Relaxed structures: HfNb2Sb

Films of HfNb2Sb with (001) faces were cut to different thicknesses. Each has the bulk's composition, and bare surfaces. Indices refer to the conventional cell of the ordered crystal (Cmcm). The in-plane lattice was held at the bulk's, and all atoms relaxed.

The (001) surface of HfNb2Sb (Cmcm), 3.6 Å film, relaxed in r2SCAN:
8
Lattice="10.3413 0.0201 0 -0.9448 4.2984 0 0 0 14.7767" pbc="T T F"
Sb 6.497 1.428 6.172
Nb 8.079 4.029 6.489
Nb 0.498 2.363 6.676
Hf 3.509 0.771 6.804
Hf 5.888 3.547 7.972
Nb 8.898 1.956 8.1
Nb 1.317 0.29 8.287
Sb 2.899 2.89 8.605

The (001) surface of HfNb2Sb (Cmcm), 3.6 Å film, relaxed in PBEsol:
8
Lattice="10.2427 0.0002 0 -0.9441 4.295 0 0 0 14.7767" pbc="T T F"
Sb 6.479 1.424 6.208
Nb 8.041 4.019 6.523
Nb 0.469 2.354 6.656
Hf 3.44 0.756 6.785
Hf 5.859 3.539 7.991
Nb 8.83 1.941 8.12
Nb 1.257 0.276 8.253
Sb 2.82 2.871 8.568

The (001) surface of HfNb2Sb (Cmcm), 5.3 Å film, relaxed in r2SCAN:
12
Lattice="10.3413 0.0201 0 -0.9448 4.2984 0 0 0 16.5534" pbc="T T F"
Sb 6.707 1.474 6.125
Nb 0.37 2.334 6.604
Nb 8.348 4.088 6.708
Hf 4.029 0.886 6.794
Nb 1.15 0.253 8.277
Nb 8.621 1.895 8.277
Sb 2.641 2.834 8.277
Hf 5.552 3.473 8.277
Hf 4.029 0.886 9.76
Nb 8.348 4.088 9.845
Nb 0.37 2.334 9.949
Sb 6.707 1.474 10.428

The (001) surface of HfNb2Sb (Cmcm), 5.3 Å film, relaxed in PBEsol:
12
Lattice="10.2427 0.0002 0 -0.9441 4.295 0 0 0 16.5534" pbc="T T F"
Sb 6.655 1.463 6.141
Nb 0.364 2.331 6.628
Nb 8.25 4.065 6.73
Hf 3.982 0.875 6.805
Nb 1.14 0.251 8.277
Nb 8.532 1.875 8.277
Sb 2.609 2.825 8.277
Hf 5.501 3.46 8.277
Hf 3.982 0.875 9.748
Nb 8.25 4.065 9.823
Nb 0.364 2.331 9.925
Sb 6.655 1.463 10.413

The (001) surface of HfNb2Sb (Cmcm), 7.1 Å film, relaxed in r2SCAN:
16
Lattice="10.3413 0.0201 0 -0.9448 4.2984 0 0 0 18.33" pbc="T T F"
Sb 6.736 1.481 6.081
Nb 8.45 4.11 6.636
Hf 3.965 0.872 6.71
Nb 0.525 2.368 6.698
Hf 5.662 3.497 8.099
Nb 8.727 1.918 8.222
Sb 2.838 2.877 8.313
Nb 1.259 0.277 8.358
Sb 6.559 1.442 10.017
Nb 8.138 4.042 9.972
Nb 0.669 2.4 10.108
Hf 3.735 0.821 10.231
Nb 8.872 1.95 11.632
Hf 5.432 3.447 11.62
Nb 0.947 0.208 11.694
Sb 2.661 2.838 12.249

The (001) surface of HfNb2Sb (Cmcm), 7.1 Å film, relaxed in PBEsol:
16
Lattice="10.2427 0.0002 0 -0.9441 4.295 0 0 0 18.33" pbc="T T F"
Sb 6.706 1.474 6.105
Hf 3.926 0.863 6.736
Nb 0.522 2.366 6.729
Nb 8.37 4.091 6.677
Hf 5.636 3.49 8.091
Nb 8.646 1.901 8.251
Sb 2.826 2.872 8.331
Nb 1.247 0.274 8.366
Sb 6.473 1.423 9.999
Nb 8.051 4.021 9.964
Nb 0.653 2.395 10.079
Hf 3.663 0.805 10.239
Nb 8.777 1.929 11.601
Hf 5.373 3.432 11.594
Nb 0.929 0.204 11.653
Sb 2.592 2.821 12.225
